Relaxed structures: Cu2HgSnTe4

In Cu2HgSnTe4, one Sn atom in 4 was replaced by Cr, Co or Au. All runs used one cell of 32 atoms, in which the atoms and the lattice relaxed.

Cr substituting for Sn in Cu2HgSnTe4 (I-42m), 1 in 4, spin-polarized, relaxed in r2SCAN:
{"group": "I-4m2", "cell": {"a": 8.813, "c": 24.517}, "sites": [["Cr", "2b", 0, 0, 0.5], ["Cu", "16j", 0.2477, 0.2492, 0.6235], ["Hg", "4e", 0, 0, 0.2484], ["Hg", "4f", 0, 0.5, 0.506], ["Sn", "2a", 0, 0, 0], ["Sn", "2c", 0, 0.5, 0.25], ["Sn", "2d", 0, 0.5, 0.75], ["Te", "8i", 0, 0.2317, 0.5681], ["Te", "8i", 0, 0.2507, 0.0701], ["Te", "8i", 0, 0.2512, 0.321], ["Te", "8i", 0, 0.2541, 0.8228]]}

Cr substituting for Sn in Cu2HgSnTe4 (I-42m), 1 in 4, spin-polarized, relaxed in PBEsol:
{"group": "I-4m2", "cell": {"a": 8.726, "c": 24.242}, "sites": [["Cr", "2b", 0, 0, 0.5], ["Cu", "16j", 0.2468, 0.2482, 0.6232], ["Hg", "4e", 0, 0, 0.2472], ["Hg", "4f", 0, 0.5, 0.505], ["Sn", "2a", 0, 0, 0], ["Sn", "2c", 0, 0.5, 0.25], ["Sn", "2d", 0, 0.5, 0.75], ["Te", "8i", 0, 0.2287, 0.5669], ["Te", "8i", 0, 0.2483, 0.3214], ["Te", "8i", 0, 0.2523, 0.0709], ["Te", "8i", 0, 0.2538, 0.8243]]}

Co substituting for Sn in Cu2HgSnTe4 (I-42m), 1 in 4, spin-polarized, relaxed in r2SCAN:
{"group": "I-4m2", "cell": {"a": 8.763, "c": 24.549}, "sites": [["Co", "2b", 0, 0, 0.5], ["Cu", "16j", 0.2448, 0.2485, 0.6223], ["Hg", "4e", 0, 0, 0.2477], ["Hg", "4f", 0, 0.5, 0.5084], ["Sn", "2a", 0, 0, 0], ["Sn", "2c", 0, 0.5, 0.25], ["Sn", "2d", 0, 0.5, 0.75], ["Te", "8i", 0, 0.2261, 0.5654], ["Te", "8i", 0, 0.2502, 0.3213], ["Te", "8i", 0, 0.2522, 0.0698], ["Te", "8i", 0, 0.2547, 0.8236]]}

Co substituting for Sn in Cu2HgSnTe4 (I-42m), 1 in 4, spin-polarized, relaxed in PBEsol:
{"group": "I-4m2", "cell": {"a": 8.685, "c": 24.169}, "sites": [["Co", "2b", 0, 0, 0.5], ["Cu", "16j", 0.2437, 0.2467, 0.6217], ["Hg", "4e", 0, 0, 0.2455], ["Hg", "4f", 0, 0.5, 0.5087], ["Sn", "2a", 0, 0, 0], ["Sn", "2c", 0, 0.5, 0.25], ["Sn", "2d", 0, 0.5, 0.75], ["Te", "8i", 0, 0.2201, 0.5636], ["Te", "8i", 0, 0.2462, 0.3214], ["Te", "8i", 0, 0.255, 0.0703], ["Te", "8i", 0, 0.2555, 0.826]]}

Au substituting for Sn in Cu2HgSnTe4 (I-42m), 1 in 4, relaxed in r2SCAN:
{"group": "I-4m2", "cell": {"a": 8.805, "c": 24.585}, "sites": [["Au", "2b", 0, 0, 0.5], ["Cu", "16j", 0.2466, 0.251, 0.6233], ["Hg", "4e", 0, 0, 0.2504], ["Hg", "4f", 0, 0.5, 0.5078], ["Sn", "2a", 0, 0, 0], ["Sn", "2c", 0, 0.5, 0.25], ["Sn", "2d", 0, 0.5, 0.75], ["Te", "8i", 0, 0.2364, 0.5691], ["Te", "8i", 0, 0.2513, 0.8218], ["Te", "8i", 0, 0.2518, 0.0696], ["Te", "8i", 0, 0.2523, 0.3223]]}

Au substituting for Sn in Cu2HgSnTe4 (I-42m), 1 in 4, relaxed in PBEsol:
{"group": "I-4m2", "cell": {"a": 8.721, "c": 24.378}, "sites": [["Au", "2b", 0, 0, 0.5], ["Cu", "16j", 0.2469, 0.251, 0.6234], ["Hg", "4e", 0, 0, 0.2503], ["Hg", "4f", 0, 0.5, 0.5069], ["Sn", "2a", 0, 0, 0], ["Sn", "2c", 0, 0.5, 0.25], ["Sn", "2d", 0, 0.5, 0.75], ["Te", "8i", 0, 0.2365, 0.5692], ["Te", "8i", 0, 0.2497, 0.8225], ["Te", "8i", 0, 0.2503, 0.323], ["Te", "8i", 0, 0.2537, 0.0704]]}
